Crystal record: AsNbO4 (Pnna)

This crystal was built from BiNbO4 (P-4m2; itself made from ZrO2 by substitution) by relaxing it anew from a structure of space group Pnna, then replacing Bi by As.

Structure relaxed by PBEsol in our DFT code. Also run on that structure: the hybrid PBE0@PBE (GPAW). Relaxed separately: the machine-learned potential MACE-MPA-0.

Computing times, on virtual CPUs of a shared Intel Xeon (Granite Rapids) server
Method | k-points | One run
PBEsol (our DFT code) | 4×2×5 | 2.1 min on 1 CPU
PBE0@PBE (GPAW) | 3×1×3 | not given
MACE-MPA-0 | n/a | under 1 s on 1 CPU
One run is the wall time to compute the 24-atom cell from scratch, at fixed geometry with those k-points, plus any analysis of its bands, orbitals and charges, which differs between methods.

A machine-learned potential finds that this structure, once disturbed, distorts and gains at least 21 meV per atom. The PBE0@PBE k-mesh misses a band edge, which was reached by a step of 0.13 eV along the PBEsol bands. In PBEsol, the conduction edge lies off the points of symmetry and was only roughly located, which at times puts the electron mass 10% or more off. In PBEsol, the valence edge lies off the points of symmetry and was only roughly located, which at times puts the hole mass 10% or more off.

The crystal is orthorhombic, Pnna (No. 52), with a = 5.443 Å, b = 11.700 Å, c = 5.005 Å. Its sites are O 8e (0.083, 0.5904, 0.084), 8e (0.655, 0.1988, 0.011); Nb 4d (0.369, 1/4, 1/4); As 4c (1/4, 0, 0.653). Nb has 6 O at 1.85 to 2.06 Å; As has 4 O at 1.83 to 2.13 Å.

Property | Method and value
Band gap (eV) | PBEsol gives 2.43, PBE0@PBE gives 4.81
Formation energy (eV/atom) | PBEsol gives −2.060, MACE-MPA-0 gives −2.119
Volume per atom (Å³) | PBEsol gives 13.28, MACE-MPA-0 gives 14.33
Harmonic-mean electron mass (m_e) | PBEsol gives 1.090
Harmonic-mean hole mass (m_e) | PBEsol gives 2.70

In PBEsol the gap is indirect; the valence edge is mainly O p; the conduction edge is mainly Nb d.

At 0 K, PBEsol finds it unstable, with imaginary vibration at the zone centre (down to 99i cm⁻¹).